Relaxed structures: PrAg7O12

A uniaxial stress strained PrAg7O12 along [110]. Positive strain is tensile. Indices refer to the conventional cell of the ordered crystal (Im-3). The atoms and the rest of the lattice relaxed, so that the only stress is the imposed one.

PrAg7O12 (Im-3), +0.75% uniaxial strain along [110], relaxed in r2SCAN (VASP):
{"group": "C2/m", "cell": {"a": 11.075, "b": 7.828, "c": 7.871, "beta": 134.71}, "sites": [["Ag", "2b", 0, 0.5, 0], ["Ag", "2c", 0, 0, 0.5], ["Ag", "2d", 0, 0.5, 0.5], ["Ag", "4e", 0.25, 0.25, 0], ["Ag", "4f", 0.25, 0.25, 0.5], ["O", "4i", 0.1665, 0, 0.8643], ["O", "4i", 0.1669, 0, 0.4674], ["O", "8j", 0.0002, 0.3011, 0.8332], ["O", "8j", 0.1985, 0.3325, 0.6989], ["Pr", "2a", 0, 0, 0]]}

PrAg7O12 (Im-3), +0.75% uniaxial strain along [110], relaxed in PBEsol (VASP):
{"group": "C2/m", "cell": {"a": 11.016, "b": 7.787, "c": 7.829, "beta": 134.71}, "sites": [["Ag", "2b", 0, 0.5, 0], ["Ag", "2c", 0, 0, 0.5], ["Ag", "2d", 0, 0.5, 0.5], ["Ag", "4e", 0.25, 0.25, 0], ["Ag", "4f", 0.25, 0.25, 0.5], ["O", "4i", 0.1656, 0, 0.8641], ["O", "4i", 0.1657, 0, 0.4654], ["O", "8j", 0, 0.3004, 0.1661], ["O", "8j", 0.1992, 0.3335, 0.6997], ["Pr", "2a", 0, 0, 0]]}

PrAg7O12 (Im-3), +1.5% uniaxial strain along [110], relaxed in r2SCAN (VASP):
{"group": "C2/m", "cell": {"a": 11.048, "b": 7.806, "c": 7.89, "beta": 134.42}, "sites": [["Ag", "2b", 0, 0.5, 0], ["Ag", "2c", 0, 0, 0.5], ["Ag", "2d", 0, 0.5, 0.5], ["Ag", "4e", 0.25, 0.25, 0], ["Ag", "4f", 0.25, 0.25, 0.5], ["O", "4i", 0.1658, 0, 0.8629], ["O", "4i", 0.1667, 0, 0.4664], ["O", "8j", 0.0006, 0.3009, 0.8337], ["O", "8j", 0.1983, 0.3322, 0.699], ["Pr", "2a", 0, 0, 0]]}

PrAg7O12 (Im-3), +1.5% uniaxial strain along [110], relaxed in PBEsol (VASP):
{"group": "C2/m", "cell": {"a": 10.989, "b": 7.764, "c": 7.849, "beta": 134.42}, "sites": [["Ag", "2b", 0, 0.5, 0], ["Ag", "2c", 0, 0, 0.5], ["Ag", "2d", 0, 0.5, 0.5], ["Ag", "4e", 0.25, 0.25, 0], ["Ag", "4f", 0.25, 0.25, 0.5], ["O", "4i", 0.1651, 0, 0.8626], ["O", "4i", 0.1653, 0, 0.464], ["O", "8j", 0.0001, 0.3003, 0.8341], ["O", "8j", 0.1991, 0.3331, 0.6999], ["Pr", "2a", 0, 0, 0]]}

PrAg7O12 (Im-3), +2.25% uniaxial strain along [110], relaxed in r2SCAN (VASP):
{"group": "C2/m", "cell": {"a": 11.022, "b": 7.783, "c": 7.91, "beta": 134.13}, "sites": [["Ag", "2b", 0, 0.5, 0], ["Ag", "2c", 0, 0, 0.5], ["Ag", "2d", 0, 0.5, 0.5], ["Ag", "4e", 0.25, 0.25, 0], ["Ag", "4f", 0.25, 0.25, 0.5], ["O", "4i", 0.1652, 0, 0.8616], ["O", "4i", 0.1664, 0, 0.4655], ["O", "8j", 0.0013, 0.3008, 0.8346], ["O", "8j", 0.1981, 0.3319, 0.699], ["Pr", "2a", 0, 0, 0]]}

PrAg7O12 (Im-3), +2.25% uniaxial strain along [110], relaxed in PBEsol (VASP):
{"group": "C2/m", "cell": {"a": 10.962, "b": 7.742, "c": 7.868, "beta": 134.14}, "sites": [["Ag", "2b", 0, 0.5, 0], ["Ag", "2c", 0, 0, 0.5], ["Ag", "2d", 0, 0.5, 0.5], ["Ag", "4e", 0.25, 0.25, 0], ["Ag", "4f", 0.25, 0.25, 0.5], ["O", "4i", 0.1646, 0, 0.8612], ["O", "4i", 0.1649, 0, 0.4627], ["O", "8j", 0.0003, 0.3001, 0.8345], ["O", "8j", 0.1989, 0.3328, 0.7], ["Pr", "2a", 0, 0, 0]]}

PrAg7O12 (Im-3), +2.25% uniaxial strain along [110], other dimensions held, relaxed in r2SCAN (VASP):
{"group": "C2/m", "cell": {"a": 11.104, "b": 7.852, "c": 7.94, "beta": 134.36}, "sites": [["Ag", "2b", 0, 0.5, 0], ["Ag", "2c", 0, 0, 0.5], ["Ag", "2d", 0, 0.5, 0.5], ["Ag", "4e", 0.25, 0.25, 0], ["Ag", "4f", 0.25, 0.25, 0.5], ["O", "4i", 0.1651, 0, 0.8622], ["O", "4i", 0.1664, 0, 0.4664], ["O", "8j", 0.0014, 0.301, 0.8352], ["O", "8j", 0.1982, 0.3327, 0.6987], ["Pr", "2a", 0, 0, 0]]}

PrAg7O12 (Im-3), +2.25% uniaxial strain along [110], other dimensions held, relaxed in PBEsol (VASP):
{"group": "C2/m", "cell": {"a": 11.045, "b": 7.81, "c": 7.899, "beta": 134.36}, "sites": [["Ag", "2b", 0, 0.5, 0], ["Ag", "2c", 0, 0, 0.5], ["Ag", "2d", 0, 0.5, 0.5], ["Ag", "4e", 0.25, 0.25, 0], ["Ag", "4f", 0.25, 0.25, 0.5], ["O", "4i", 0.1643, 0, 0.8618], ["O", "4i", 0.165, 0, 0.4638], ["O", "8j", 0.0005, 0.3003, 0.8352], ["O", "8j", 0.199, 0.3337, 0.6997], ["Pr", "2a", 0, 0, 0]]}
